Relaxed structures: TiTaAl2

In TiTaAl2, every Ta atom was replaced by Cu, Nb or W. Each began in the structure of TiTaAl2, and the atoms and the lattice relaxed within its symmetry.

TiTaAl2 (Cmmm), relaxed in MS2 (GPAW):
{"group": "Cmmm", "cell": {"a": 5.616, "b": 8.171, "c": 2.819}, "sites": [["Al", "4e", 0.25, 0.25, 0], ["Ta", "2c", 0, 0.5, 0.5], ["Ti", "2d", 0, 0, 0.5]]}

TiWAl2 (Cmmm), unstable to distortion according to a learned potential, relaxed in MS2 (GPAW):
{"group": "Cmmm", "cell": {"a": 5.481, "b": 8.183, "c": 2.741}, "sites": [["Al", "4e", 0.25, 0.25, 0], ["Ti", "2d", 0, 0, 0.5], ["W", "2c", 0, 0.5, 0.5]]}

TiWAl2 (Cmmm), unstable to distortion according to a learned potential, relaxed in LDA (SIESTA):
{"group": "Cmmm", "cell": {"a": 5.417, "b": 8.14, "c": 2.71}, "sites": [["Al", "4e", 0.25, 0.25, 0], ["Ti", "2d", 0, 0, 0.5], ["W", "2c", 0, 0.5, 0.5]]}

TiCuAl2 (Cmmm), held on the lattice of TiTaAl2, spin-polarized, relaxed in PBEsol (VASP):
{"group": "Cmmm", "cell": {"a": 5.596, "b": 8.155, "c": 2.813}, "sites": [["Al", "4e", 0.25, 0.25, 0], ["Cu", "2c", 0, 0.5, 0.5], ["Ti", "2d", 0, 0, 0.5]]}
